Relaxed structures: TaNb4N5

The amount of Bi in TaNb4N5 was varied, by putting it in place of one Nb atom (site 1 of 2) in cells of 30 and 10 atoms. In each cell the atoms and the lattice relaxed.

Bi substituting for Nb (site 1 of 2) in TaNb4N5 (P-6m2), 8.33% Bi, relaxed in PBEsol (VASP):
{"group": "P31m", "cell": {"a": 5.115, "c": 14.467}, "sites": [["Bi", "1a", 0, 0, 0.9002], ["N", "3c", 0, 0.6434, 0.0104], ["N", "3c", 0, 0.6435, 0.7898], ["N", "3c", 0, 0.6655, 0.5963], ["N", "3c", 0, 0.6655, 0.2032], ["N", "3c", 0, 0.6675, 0.4003], ["Nb", "1a", 0, 0, 0.1042], ["Nb", "1a", 0, 0, 0.3008], ["Nb", "1a", 0, 0, 0.6961], ["Nb", "2b", "1/3", "2/3", 0.1038], ["Nb", "2b", "1/3", "2/3", 0.3011], ["Nb", "2b", "1/3", "2/3", 0.6964], ["Nb", "2b", "1/3", "2/3", 0.9001], ["Ta", "1a", 0, 0, 0.4989], ["Ta", "2b", "1/3", "2/3", 0.4985]]}

Bi substituting for Nb (site 1 of 2) in TaNb4N5 (P-6m2), 25% Bi, relaxed in PBEsol (VASP):
10
Lattice="3.0012 0 0 -1.5006 2.5992 0 0 0 15.0634" pbc="T T T"
N 0 1.733 0.561
Nb 1.501 0.866 1.746
N 0 1.733 3.233
Nb 1.501 0.866 4.599
N 0 1.733 6.031
Ta 1.501 0.866 7.446
N 0 1.733 8.812
Nb 1.501 0.866 10.307
N 0 1.733 11.492
Bi 1.501 0.866 13.557
